LiYCr3O8 (P3m1)

The starting structure is that of LiYMo3O8 (P3m1), with Mo replaced by Cr.

Method
VASP relaxed the atoms and the lattice in PBE+U, with PBE PAW potentials (Li_sv, O, Cr_pv, Y_sv), a 520 eV cutoff, Gaussian smearing of 0.05 eV, U = 3.7 eV on Cr d and 5×5×5 k-points along the computed cell's own vectors. r2SCAN was run once at that geometry, with no U, from the same starting spins. Its potential for Cr has the 3p shell in the core. The spins are collinear and spin–orbit coupling is left out, so no moment has an orbital part. An atom's moment is the part within a sphere round it, so the atoms' moments needn't add up to the cell's. In a test, such moments on V to Ni lay typically 0.2 to 0.4 μB from measured ordered moments. In a test, a search of spin orders like the one below ended with antiparallel spins for three in four known antiferromagnets, and with parallel ones for seven in eight ferromagnets.

Computing times, on virtual CPUs of a shared server
Method | k-points | Work | Runs | Total CPU time
PBE+U (VASP) | 5×5×5 | 1 cell of 13 atoms, relaxed | 6 | 3.1 h
r2SCAN (VASP) | 5×5×5 | 1 cell of 13 atoms, fixed geometry | 1 | 11 min
A total includes any relaxation, mostly from another method's geometry, and further runs for band edges, spin states, other properties or references, whose cells and meshes can differ.

The PBE+U formation energy is against the pure elements, each relaxed by the same method but with no U on Cr. It includes the fitted corrections of Wang et al. (2021) that the Materials Project uses: −0.687 eV for each O and −1.999 eV for each Cr. In a test on known compounds, such values lay typically 0.05 eV per atom from measured enthalpies, and over 0.18 in one case of ten. It doesn't show whether the crystal is stable against other compounds.

Results
Net spin moment of the 13-atom cell: PBE+U gives 6.00 μB, r2SCAN gives 6.00 μB
Formation energy: PBE+U gives −2.466 eV/atom
Volume: PBE+U gives 11.29 Å³ per atom

In PBE+U the state given has parallel spins, and a gap at the computed k-points. Its spins started with sizes of 4 μB on Cr. The crystal was first relaxed from a start with parallel spins, and two other patterns of signs were then tried at that geometry. The first state is the one given. The nearest other had antiparallel spins that cancel, and lay 2 meV per atom of Cr above it. So small a difference leaves the true order open. The relaxation kept the symmetry of the atoms and their starting spins. Any distortions of under 0.02 Å were then averaged out.

Structure
The crystal is trigonal (P3m1). Its 13-atom cell in JSON:
{"lattice_angstrom": [[5.8461, 0.0, 0.0], [-2.9231, 5.0629, 0.0], [0.0, 0.0, 4.9605]], "species": ["Li", "O", "O", "O", "O", "O", "O", "O", "O", "Cr", "Cr", "Cr", "Y"], "fractional": [[0.0, 0.0, 0.6861], [0.0, 0.0, 0.0475], [0.0179, 0.509, 0.0517], [0.491, 0.9821, 0.0517], [0.491, 0.509, 0.0517], [0.3333, 0.6667, 0.4592], [0.3079, 0.1539, 0.4694], [0.8461, 0.6921, 0.4694], [0.8461, 0.1539, 0.4694], [0.1695, 0.339, 0.2503], [0.661, 0.8305, 0.2503], [0.1695, 0.8305, 0.2503], [0.6667, 0.3333, 0.7453]]}

Spin moments in μB, in the same order of atoms:
PBE+U: 0.00 0.01 −0.15 −0.15 −0.15 0.00 −0.08 −0.08 −0.08 2.22 2.22 2.22 0.02
r2SCAN: 0.00 0.04 −0.18 −0.18 −0.18 0.05 −0.06 −0.06 −0.06 2.19 2.19 2.19 0.03